Relaxed structures: Bi3SbSTe5

In Bi3SbSTe5, every Bi atom was replaced by Sc, Ga or As. Each began in the structure of Bi3SbSTe5, and the atoms and the lattice relaxed within its symmetry.

Bi3SbSTe5 (R3m), relaxed in rev-vdW-DF2 (VASP) (doubtful: the result may have an error that comes from the set-up or the analysis):
{"group": "R3m", "cell": {"a": 4.333, "c": 60.123}, "sites": [["Bi", "3a", 0, 0, 0.3019], ["Bi", "3a", 0, 0, 0.7047], ["Bi", "3a", 0, 0, 0.7975], ["S", "3a", 0, 0, 0.3929], ["Sb", "3a", 0, 0, 0.1986], ["Te", "3a", 0, 0, 0.0038], ["Te", "3a", 0, 0, 0.1015], ["Te", "3a", 0, 0, 0.4996], ["Te", "3a", 0, 0, 0.6056], ["Te", "3a", 0, 0, 0.8939]]}

Sc3SbSTe5 (R3m), relaxed in r2SCAN+D3(BJ) (VASP) (doubtful: the result may have an error that comes from the set-up or the analysis):
{"group": "R3m", "cell": {"a": 4.1, "c": 59.964}, "sites": [["S", "3a", 0, 0, 0.3856], ["Sb", "3a", 0, 0, 0.1974], ["Sc", "3a", 0, 0, 0.3057], ["Sc", "3a", 0, 0, 0.7037], ["Sc", "3a", 0, 0, 0.7976], ["Te", "3a", 0, 0, 0.0037], ["Te", "3a", 0, 0, 0.1051], ["Te", "3a", 0, 0, 0.4953], ["Te", "3a", 0, 0, 0.6129], ["Te", "3a", 0, 0, 0.893]]}

Sc3SbSTe5 (R3m), relaxed in rev-vdW-DF2 (VASP) (doubtful: the result may have an error that comes from the set-up or the analysis):
{"group": "R3m", "cell": {"a": 4.096, "c": 59.749}, "sites": [["S", "3a", 0, 0, 0.3858], ["Sb", "3a", 0, 0, 0.1978], ["Sc", "3a", 0, 0, 0.3055], ["Sc", "3a", 0, 0, 0.7037], ["Sc", "3a", 0, 0, 0.7974], ["Te", "3a", 0, 0, 0.0036], ["Te", "3a", 0, 0, 0.1045], ["Te", "3a", 0, 0, 0.4951], ["Te", "3a", 0, 0, 0.6125], ["Te", "3a", 0, 0, 0.8941]]}

Ga3SbSTe5 (R3m), unstable to distortion according to a learned potential, relaxed in rev-vdW-DF2 (VASP) (doubtful: the result may have an error that comes from the set-up or the analysis):
{"group": "R3m", "cell": {"a": 4.014, "c": 57.639}, "sites": [["Ga", "3a", 0, 0, 0.2061], ["Ga", "3a", 0, 0, 0.2964], ["Ga", "3a", 0, 0, 0.6946], ["S", "3a", 0, 0, 0.6116], ["Sb", "3a", 0, 0, 0.8026], ["Te", "3a", 0, 0, 0.1034], ["Te", "3a", 0, 0, 0.3869], ["Te", "3a", 0, 0, 0.5052], ["Te", "3a", 0, 0, 0.897], ["Te", "3a", 0, 0, 0.9962]]}

As3SbSTe5 (R3m), unstable to distortion according to a learned potential, relaxed in rev-vdW-DF2 (VASP) (doubtful: the result may have an error that comes from the set-up or the analysis):
{"group": "R3m", "cell": {"a": 4.087, "c": 56.974}, "sites": [["As", "3a", 0, 0, 0.2063], ["As", "3a", 0, 0, 0.2958], ["As", "3a", 0, 0, 0.694], ["S", "3a", 0, 0, 0.6081], ["Sb", "3a", 0, 0, 0.8031], ["Te", "3a", 0, 0, 0.1039], ["Te", "3a", 0, 0, 0.3889], ["Te", "3a", 0, 0, 0.5056], ["Te", "3a", 0, 0, 0.9005], ["Te", "3a", 0, 0, 0.9938]]}
